Relaxed structures: TiZr2NbSi4

Biaxial strain was applied to TiZr2NbSi4 in the (001) plane. Positive strain is tensile. Indices refer to the conventional cell of the ordered crystal (Pmmm). The atoms and the rest of the lattice relaxed, so that the only stress is the imposed one.

TiZr2NbSi4 (Pmmm), unstable to distortion according to a learned potential, relaxed in PBEsol (VASP):
{"group": "Pmmm", "cell": {"a": 3.719, "b": 4.569, "c": 7.592}, "sites": [["Nb", "1b", 0.5, 0, 0], ["Si", "2q", 0, 0, 0.2402], ["Si", "2t", 0.5, 0.5, 0.2346], ["Ti", "1e", 0, 0.5, 0], ["Zr", "1d", 0.5, 0, 0.5], ["Zr", "1g", 0, 0.5, 0.5]]}

TiZr2NbSi4 (Pmmm), -2.4% biaxial strain in the (001) plane, relaxed in PBEsol (VASP):
{"group": "Pmmm", "cell": {"a": 3.63, "b": 4.46, "c": 7.784}, "sites": [["Nb", "1b", 0.5, 0, 0], ["Si", "2q", 0, 0, 0.24], ["Si", "2t", 0.5, 0.5, 0.2352], ["Ti", "1e", 0, 0.5, 0], ["Zr", "1d", 0.5, 0, 0.5], ["Zr", "1g", 0, 0.5, 0.5]]}

TiZr2NbSi4 (Pmmm), -1.2% biaxial strain in the (001) plane, relaxed in PBEsol (VASP):
{"group": "Pmmm", "cell": {"a": 3.674, "b": 4.515, "c": 7.682}, "sites": [["Nb", "1b", 0.5, 0, 0], ["Si", "2q", 0, 0, 0.2401], ["Si", "2t", 0.5, 0.5, 0.2349], ["Ti", "1e", 0, 0.5, 0], ["Zr", "1d", 0.5, 0, 0.5], ["Zr", "1g", 0, 0.5, 0.5]]}

TiZr2NbSi4 (Pmmm), +1.2% biaxial strain in the (001) plane, relaxed in PBEsol (VASP):
{"group": "Pmmm", "cell": {"a": 3.764, "b": 4.624, "c": 7.504}, "sites": [["Nb", "1b", 0.5, 0, 0], ["Si", "2q", 0, 0, 0.2402], ["Si", "2t", 0.5, 0.5, 0.2345], ["Ti", "1e", 0, 0.5, 0], ["Zr", "1d", 0.5, 0, 0.5], ["Zr", "1g", 0, 0.5, 0.5]]}

TiZr2NbSi4 (Pmmm), +2.4% biaxial strain in the (001) plane, relaxed in PBEsol (VASP):
{"group": "Pmmm", "cell": {"a": 3.808, "b": 4.679, "c": 7.421}, "sites": [["Nb", "1b", 0.5, 0, 0], ["Si", "2q", 0, 0, 0.2403], ["Si", "2t", 0.5, 0.5, 0.2345], ["Ti", "1e", 0, 0.5, 0], ["Zr", "1d", 0.5, 0, 0.5], ["Zr", "1g", 0, 0.5, 0.5]]}

TiZr2NbSi4 (Pmmm), +2.4% biaxial strain in the (001) plane, other dimensions held, relaxed in PBEsol (VASP):
{"group": "Pmmm", "cell": {"a": 3.808, "b": 4.679, "c": 7.592}, "sites": [["Nb", "1b", 0.5, 0, 0], ["Si", "2q", 0, 0, 0.24], ["Si", "2t", 0.5, 0.5, 0.2345], ["Ti", "1e", 0, 0.5, 0], ["Zr", "1d", 0.5, 0, 0.5], ["Zr", "1g", 0, 0.5, 0.5]]}
